Relaxed structures: In8As5Sb3

Biaxial strain was applied to In8As5Sb3 in the (100) plane. Positive strain is tensile. Indices refer to the conventional cell of the ordered crystal (Pm). On the cubic axes of the simpler crystal in which As and Sb aren't told apart, (100) is of the type {110}. The atoms and the rest of the lattice relaxed, so that the only stress is the imposed one.

In8As5Sb3 (Pm), -1.5% biaxial strain in the (100) plane, relaxed in PBE (VASP):
{"group": "Pm", "cell": {"a": 9.11, "b": 4.43, "c": 12.504, "beta": 90.05}, "sites": [["As", "1a", 0.2543, 0, 0.62], ["As", "1a", 0.7449, 0, 0.1291], ["As", "1b", 0.0001, 0.5, 0.3742], ["As", "1b", 0.4992, 0.5, 0.8743], ["As", "1b", 0.5003, 0.5, 0.3737], ["In", "1a", 0.0103, 0, 0.4965], ["In", "1a", 0.4917, 0, 0.4932], ["In", "1a", 0.5086, 0, 0.997], ["In", "1a", 0.9885, 0, 0.0103], ["In", "1b", 0.251, 0.5, 0.262], ["In", "1b", 0.261, 0.5, 0.7439], ["In", "1b", 0.7393, 0.5, 0.7542], ["In", "1b", 0.7485, 0.5, 0.2532], ["Sb", "1a", 0.2528, 0, 0.1265], ["Sb", "1a", 0.7481, 0, 0.6186], ["Sb", "1b", 0.0011, 0.5, 0.8732]]}

In8As5Sb3 (Pm), +1.5% biaxial strain in the (100) plane, relaxed in PBE (VASP):
{"group": "Pm", "cell": {"a": 8.927, "b": 4.565, "c": 12.885, "beta": 90.07}, "sites": [["As", "1a", 0.2544, 0, 0.6209], ["As", "1a", 0.7446, 0, 0.1298], ["As", "1b", 0.4986, 0.5, 0.8755], ["As", "1b", 0.501, 0.5, 0.3759], ["As", "1b", 0.9997, 0.5, 0.3759], ["In", "1a", 0.0095, 0, 0.4945], ["In", "1a", 0.4926, 0, 0.4917], ["In", "1a", 0.5078, 0, 0.9949], ["In", "1a", 0.9892, 0, 0.0081], ["In", "1b", 0.2513, 0.5, 0.2601], ["In", "1b", 0.2602, 0.5, 0.7417], ["In", "1b", 0.7394, 0.5, 0.7524], ["In", "1b", 0.7483, 0.5, 0.2507], ["Sb", "1a", 0.2535, 0, 0.1297], ["Sb", "1a", 0.7483, 0, 0.6221], ["Sb", "1b", 0.0015, 0.5, 0.8762]]}

In8As5Sb3 (Pm), +3% biaxial strain in the (100) plane, relaxed in PBE (VASP):
{"group": "Pm", "cell": {"a": 8.849, "b": 4.633, "c": 13.075, "beta": 90.04}, "sites": [["As", "1a", 0.2542, 0, 0.6213], ["As", "1a", 0.7445, 0, 0.13], ["As", "1b", 0.4984, 0.5, 0.8758], ["As", "1b", 0.5012, 0.5, 0.3768], ["As", "1b", 0.9996, 0.5, 0.3764], ["In", "1a", 0.0092, 0, 0.4937], ["In", "1a", 0.4929, 0, 0.4911], ["In", "1a", 0.5074, 0, 0.9941], ["In", "1a", 0.9897, 0, 0.0071], ["In", "1b", 0.2516, 0.5, 0.2592], ["In", "1b", 0.2599, 0.5, 0.741], ["In", "1b", 0.7396, 0.5, 0.7516], ["In", "1b", 0.7482, 0.5, 0.2498], ["Sb", "1a", 0.2537, 0, 0.1311], ["Sb", "1a", 0.7483, 0, 0.6235], ["Sb", "1b", 0.0015, 0.5, 0.8774]]}

In8As5Sb3 (Pm), +3% biaxial strain in the (100) plane, other dimensions held, relaxed in PBE (VASP):
{"group": "Pm", "cell": {"a": 9.016, "b": 4.633, "c": 13.075, "beta": 90.04}, "sites": [["As", "1a", 0.2542, 0, 0.6209], ["As", "1a", 0.7452, 0, 0.1295], ["As", "1b", 0.0002, 0.5, 0.3759], ["As", "1b", 0.4991, 0.5, 0.8753], ["As", "1b", 0.5006, 0.5, 0.376], ["In", "1a", 0.0094, 0, 0.4945], ["In", "1a", 0.4925, 0, 0.4918], ["In", "1a", 0.5077, 0, 0.995], ["In", "1a", 0.9896, 0, 0.0077], ["In", "1b", 0.2514, 0.5, 0.2597], ["In", "1b", 0.2601, 0.5, 0.742], ["In", "1b", 0.7395, 0.5, 0.752], ["In", "1b", 0.7482, 0.5, 0.2506], ["Sb", "1a", 0.2533, 0, 0.13], ["Sb", "1a", 0.7481, 0, 0.6224], ["Sb", "1b", 0.0008, 0.5, 0.8765]]}
